Relaxed structures: Fe2GaAl

One point defect at a time was put into Fe2GaAl: Al vacancy (site 2 of 2); Fe-on-Ga antisite (site 2 of 2). The perfect cell has 32 atoms. Its lattice was held, and the atoms relaxed.

Fe2GaAl (Pm-3m), spin-polarized, relaxed in r2SCAN:
{"group": "Pm-3m", "cell": {"a": 5.868}, "sites": [["Al", "1b", 0.5, 0.5, 0.5], ["Al", "3c", 0, 0.5, 0.5], ["Fe", "8g", 0.2453, 0.2453, 0.2453], ["Ga", "1a", 0, 0, 0], ["Ga", "3d", 0, 0, 0.5]]}

Fe2GaAl (Pm-3m), spin-polarized, relaxed in PBEsol:
{"group": "Pm-3m", "cell": {"a": 5.696}, "sites": [["Al", "1b", 0.5, 0.5, 0.5], ["Al", "3c", 0, 0.5, 0.5], ["Fe", "8g", 0.2486, 0.2486, 0.2486], ["Ga", "1a", 0, 0, 0], ["Ga", "3d", 0, 0, 0.5]]}

A neutral Al vacancy (site 2 of 2) in Fe2GaAl (Pm-3m), 32-atom cell, spin-polarized, relaxed in r2SCAN:
{"group": "I4/mmm", "cell": {"a": 8.299, "c": 11.736}, "sites": [["Al", "2b", 0, 0, 0.5], ["Al", "4e", 0, 0, 0.2669], ["Al", "8f", 0.25, 0.25, 0.25], ["Fe", "16n", 0, 0.222, 0.112], ["Fe", "16n", 0, 0.2577, 0.3729], ["Ga", "4c", 0, 0.5, 0], ["Ga", "4d", 0, 0.5, 0.25], ["Ga", "8h", 0.2364, 0.2364, 0.5]]}

A neutral Al vacancy (site 2 of 2) in Fe2GaAl (Pm-3m), 32-atom cell, spin-polarized, relaxed in PBEsol:
{"group": "I4/mmm", "cell": {"a": 8.056, "c": 11.393}, "sites": [["Al", "2b", 0, 0, 0.5], ["Al", "4e", 0, 0, 0.2611], ["Al", "8f", 0.25, 0.25, 0.25], ["Fe", "16n", 0, 0.2289, 0.1157], ["Fe", "16n", 0, 0.2556, 0.374], ["Ga", "4c", 0, 0.5, 0], ["Ga", "4d", 0, 0.5, 0.25], ["Ga", "8h", 0.2424, 0.2424, 0.5]]}

A neutral Fe-on-Ga antisite (site 2 of 2) in Fe2GaAl (Pm-3m), 32-atom cell, spin-polarized, relaxed in r2SCAN:
{"group": "I4/mmm", "cell": {"a": 8.299, "c": 11.736}, "sites": [["Al", "4c", 0, 0.5, 0], ["Al", "4d", 0, 0.5, 0.25], ["Al", "8h", 0.2437, 0.2437, 0.5], ["Fe", "2a", 0, 0, 0], ["Fe", "16n", 0, 0.2352, 0.3644], ["Fe", "16n", 0, 0.2599, 0.1224], ["Ga", "2b", 0, 0, 0.5], ["Ga", "4e", 0, 0, 0.2225], ["Ga", "8f", 0.25, 0.25, 0.25]]}

A neutral Fe-on-Ga antisite (site 2 of 2) in Fe2GaAl (Pm-3m), 32-atom cell, spin-polarized, relaxed in PBEsol:
{"group": "I4/mmm", "cell": {"a": 8.056, "c": 11.393}, "sites": [["Al", "4c", 0, 0.5, 0], ["Al", "4d", 0, 0.5, 0.25], ["Al", "8h", 0.2493, 0.2493, 0.5], ["Fe", "2a", 0, 0, 0], ["Fe", "16n", 0, 0.245, 0.1231], ["Fe", "16n", 0, 0.2492, 0.3735], ["Ga", "2b", 0, 0, 0.5], ["Ga", "4e", 0, 0, 0.2491], ["Ga", "8f", 0.25, 0.25, 0.25]]}
